MgTi5Ni6 (Immm)

The starting structure is a calculated one from the Alexandria database (agm006066722).

We optimised the atoms and lattice with plane-wave r2SCAN in VASP, keeping the symmetry. We then ran TM (VASP) on the result. For comparison we relaxed it with PBEsol (VASP) and the machine-learned potential MACE-MPA-0.

Computing times, on virtual CPUs of a shared Intel Xeon server
Method | k-points | One run
r2SCAN (VASP) | 8×8×8 | not given
r2SCAN (GPAW) | 8×8×8 | 39 min on 8 CPUs
PBEsol (VASP) | 8×8×8 | not given
TM (VASP) | 8×8×8 | not given
MACE-MPA-0 | n/a | under 1 s on 1 CPU
One run is the wall time to compute the 12-atom cell from scratch, at fixed geometry with those k-points, plus any analysis of its bands, orbitals and charges, which differs between methods.

The properties listed below are for a state with no moment on Ni. TM is Tao and Mo's meta-GGA, which comes from an expansion of the density matrix. The density of states is a broadened average over interpolated bands, and can be 20% or more from the value at the Fermi level itself.

data_MgTi5Ni6
_symmetry_space_group_name_H-M 'Immm'
_symmetry_Int_Tables_number 71
_cell_length_a 4.225
_cell_length_b 6.077
_cell_length_c 12.669
_cell_angle_alpha 90
_cell_angle_beta 90
_cell_angle_gamma 90
loop_
_atom_site_label
_atom_site_fract_x
_atom_site_fract_y
_atom_site_fract_z
Mg1 0 0 0
Ti1 0 0.5 0
Ti2 0 0 0.3306
Ti3 0.5 0 0.1576
Ni1 0 0.2169 0.5
Ni2 0 0.2706 0.1809

At 0 K, MACE-MPA-0 finds it unstable, with imaginary vibration at the zone centre (down to 29i cm⁻¹).

Method | Formation energy (eV/atom) | Volume per atom (Å³) | Bulk modulus (GPa) | Density of states within 0.4 eV of E_F (states/eV per atom)
r2SCAN | −0.347 | 13.55 | n/a | 0.94
PBEsol | −0.359 | 13.30 | n/a | 1.07
MACE-MPA-0 | −0.360 | 13.85 | 129 | n/a
TM | n/a | n/a | n/a | 1.03

It has no band gap in r2SCAN, and the states at the Fermi level are mainly Ti d and Ni d.